Relaxed structures: AlF3

In AlF3, every Al atom was replaced by Ga or In. Each began in the structure of AlF3, and the atoms and the lattice relaxed within its symmetry.

InF3 (R-3c), relaxed in PBE:
{"group": "R-3c", "cell": {"a": 5.589, "c": 14.569}, "sites": [["F", "18e", 0, 0.3949, 0.25], ["In", "6b", 0, 0, 0]]}

InF3 (R-3c), relaxed in r2SCAN:
{"group": "R-3c", "cell": {"a": 5.297, "c": 14.601}, "sites": [["F", "18e", 0, 0.3671, 0.25], ["In", "6b", 0, 0, 0]]}
